Monoclinic Hf2TiSnC2O2 from first principles

Hf2TiSnC2O2 was derived from HfTiCO (R3m; itself made from TiN by substitution) by making a 1 + 1 superlattice of Ti and Sn (10-10) planes.

r2SCAN: meta-GGA DFT (VASP), gave the structure
PBEsol: plane-wave DFT (VASP), relaxed for itself
SevenNet-0: machine-learned potential, relaxed for itself

Computing times, on virtual CPUs of a shared server
Method | k-points | One run
r2SCAN (VASP) | 12×8×8 | not given
r2SCAN (GPAW) | 12×8×8 | 12 min on 8 CPUs
PBEsol (VASP) | 12×8×8 | not given
LAK (VASP) | 12×8×8 | not given
SevenNet-0 | n/a | under 1 s on 1 CPU
One run is the wall time to compute the 8-atom cell from scratch, at fixed geometry with those k-points, plus any analysis of its bands, orbitals and charges, which differs between methods.

An atom moved by 1.1 Å as the cell relaxed, so its bonds may not be those that it was built with. The cell's proportions changed by 24% as it relaxed. The density of states is a broadened average over interpolated bands, and can be 20% or more from the value at the Fermi level itself. The formation energy's elemental references include diamond-cubic C.

Formation energy (eV/atom): r2SCAN gives −1.459, PBEsol gives −1.332, SevenNet-0 gives −1.428
Volume per atom (Å³): r2SCAN gives 15.04, PBEsol gives 14.59, SevenNet-0 gives 14.51
Bulk modulus (GPa): SevenNet-0 gives 105
Density of states within 0.4 eV of E_F (states/eV per atom): r2SCAN gives 0.17, PBEsol gives 0.26

It has no band gap in r2SCAN.

At 0 K, SevenNet-0 finds no imaginary vibration in a supercell of 16 atoms.

The crystal is monoclinic (Pm). Its primitive cell in POSCAR format:
Hf2TiSnC2O2
1.0
0 3.1978 0
0.4803 0 6.3164
5.835 0 -1.6285
C O Sn Ti Hf
2 2 1 1 2
Direct
0 0.2275 0.7892
0.5 0.8241 0.7887
0 0.6483 0.0863
0.5 0.0719 0.263
0 0.6694 0.5294
0.5 0.0696 0.6046
0 0.9786 0.035
0.5 0.5107 0.9037